Relaxed structures: CuZnO2

Superlattices of CuZnO2 and CuGeO2 were built with (0001) interfaces. Each has n planes of Zn and then n of Ge, and n was varied. Each stands free: its atoms and lattice relaxed, so the two kinds of layer share one in-plane lattice. The two pure crystals are given unstrained, in the same structure.

CuGeO2 (P3m1), spin-polarized, unstable to distortion according to a learned potential, relaxed in PBE (VASP):
{"group": "P3m1", "cell": {"a": 3.49, "c": 5.103}, "sites": [["Cu", "1a", 0, 0, 0.9875], ["Ge", "1b", "1/3", "2/3", 0.4981], ["O", "1a", 0, 0, 0.4162], ["O", "1b", "1/3", "2/3", 0.8588]]}
